Computed properties of BaZr3O6 (P4/mmm)

BaZr3O6 was derived from BaTi3O6 (P4/mmm; itself made from LaAlO3 by substitution) by replacing Ti by Zr.

How was it computed?
PBEsol: plane-wave DFT (Quantum ESPRESSO), gave the structure
MACE-MPA-0: machine-learned potential, relaxed for itself

Computing times, on virtual CPUs of a shared server
Method | k-points | One run
PBEsol (Quantum ESPRESSO) | 9×9×5 | 1.8 min on 4 CPUs
MACE-MPA-0 | n/a | under 1 s on 1 CPU
One run is the wall time to compute the 10-atom cell from scratch, at fixed geometry with those k-points, plus any analysis of its bands, orbitals and charges, which differs between methods.

A machine-learned potential finds that this structure, once disturbed, distorts and gains at least 257 meV per atom. The density of states is a broadened average over interpolated bands, and can be 20% or more from the value at the Fermi level itself.

Where are the atoms?
The crystal is tetragonal (P4/mmm). Its primitive cell in fractional coordinates:
a, b, c = 4.122, 4.122, 8.186 Å; α, β, γ = 90°, 90°, 90°
O 0.5 0 0.7761
O 0 0.5 0.7761
O 0 0 0
O 0.5 0 0.2239
O 0 0.5 0.2239
O 0 0 0.5
Zr 0 0 0.7584
Zr 0.5 0.5 0
Zr 0 0 0.2416
Ba 0.5 0.5 0.5

What does the calculation predict?
Formation energy (eV/atom): PBEsol gives −2.811, MACE-MPA-0 gives −2.850
Volume per atom (Å³): PBEsol gives 13.91, MACE-MPA-0 gives 14.79
Density of states at E_F (states/eV per atom): PBEsol gives 0.53

It has no band gap in PBEsol, and the states at the Fermi level are mainly Zr d.

What is known of its stability?
At 0 K, MACE-MPA-0 finds it unstable, with imaginary vibration at the zone centre (down to 205i cm⁻¹).